Relaxed structures: CsSb2Se6

Hydrostatic pressure was applied to CsSb2Se6. The atoms and the lattice relaxed at each pressure.

CsSb2Se6 (Fd-3m), at 1.5 GPa, relaxed in PBE (VASP):
{"group": "Fd-3m", "origin": 2, "cell": {"a": 13.383}, "sites": [["Cs", "8b", 0.125, 0.125, 0.625], ["Sb", "16c", 0, 0, 0], ["Se", "48f", 0.0936, 0.375, 0.375]]}

CsSb2Se6 (Fd-3m), at 3 GPa, relaxed in PBE (VASP):
{"group": "Fd-3m", "origin": 2, "cell": {"a": 13.211}, "sites": [["Cs", "8b", 0.125, 0.125, 0.625], ["Sb", "16c", 0, 0, 0], ["Se", "48f", 0.0956, 0.375, 0.375]]}

CsSb2Se6 (Fd-3m), at 4.5 GPa, relaxed in PBE (VASP):
{"group": "Fd-3m", "origin": 2, "cell": {"a": 13.067}, "sites": [["Cs", "8b", 0.125, 0.125, 0.625], ["Sb", "16c", 0, 0, 0], ["Se", "48f", 0.0972, 0.375, 0.375]]}
